Crystal record: Hf2CoNi6 (C2/m)

The starting structure is a calculated one, made by putting other elements into a structure from the Materials Project or the Crystallography Open Database and relaxing it with the learned potential PET-OMat.

Structure relaxed by r2SCAN in our DFT code. Also run on that structure: the hybrid HSE06 (our DFT code). Relaxed separately: PBEsol (our DFT code).

Computing times, on virtual CPUs of a shared AMD EPYC server
Method | k-points | One run
r2SCAN (our DFT code) | 8×8×5 | 2.5 min on 2 CPUs
r2SCAN (VASP) | 8×8×5 | not given
PBEsol (our DFT code) | 8×8×5 | 85 s on 2 CPUs
r2SCAN+rVV10 (our DFT code) | 8×8×5 | 73 s on 2 CPUs
HSE06 (our DFT code) | 8×8×5 | 1.9 min on 16 CPUs
HISS (our DFT code) | 8×8×5 | 2.7 min on 16 CPUs
PBEsol+DMFT (w2dynamics) | 8×8×6 | not given
One run is the wall time to compute the 9-atom cell from scratch, at fixed geometry with those k-points, plus any analysis of its bands, orbitals and charges, which differs between methods. DMFT's k-points and times are for primitive cells, which can have fewer atoms, and one run covers its bands and all the iterations of its loop.

r2SCAN tends to overstate a metal's moments. HSE06 tends to make a metal's bands too wide and its moments too large, so a GGA is often nearer to measurement. The density of states is a broadened average over interpolated bands, and can be 20% or more from the value at the Fermi level itself. Bulk Hf2CoNi6 was computed with parallel spins. At its relaxed geometry under PBEsol, the lower of two antiparallel starts ends within 15 meV per magnetic atom, so the true order is left open. That test may not hold for r2SCAN, which finds much larger moments.

Property | r2SCAN | HSE06 | PBEsol
Formation energy (eV/atom) | −0.386 | n/a | −0.443
Spin moment per atom (μB) | 0.25 | 0.45 | 0.05
Volume per atom (Å³) | 12.50 | n/a | 12.27
Bulk modulus (GPa) | n/a | n/a | 212
Density of states at E_F (states/eV per atom) | 0.80 | 0.34 | 1.03
Shear modulus (GPa) | n/a | n/a | 90

It has no band gap in r2SCAN. It has none in HSE06 or HISS either. Dynamical mean-field theory (PBEsol+DMFT in w2dynamics; U = 7.3 eV and J = 0.88 eV on Co d; U = 8.5 eV and J = 0.93 eV on Ni d) describes the paramagnet at 600 K. Such results depend on U and J. The paramagnet is a Fermi liquid. It has a mass enhancement of 1.5 and no large unscreened d moment.

At 0 K, PBEsol finds no imaginary vibration at the zone centre.

{"space_group": "C2/m (No. 12)", "abc_angstrom": [4.643, 8.07, 6.232], "angles": [90, 105.52, 90], "sites": [["Co", "2a", 0, 0, 0], ["Ni", "4e", 0.25, 0.25, 0], ["Ni", "8j", 0.1223, 0.1653, 0.3447], ["Hf", "4i", 0.6023, 0, 0.2719]]}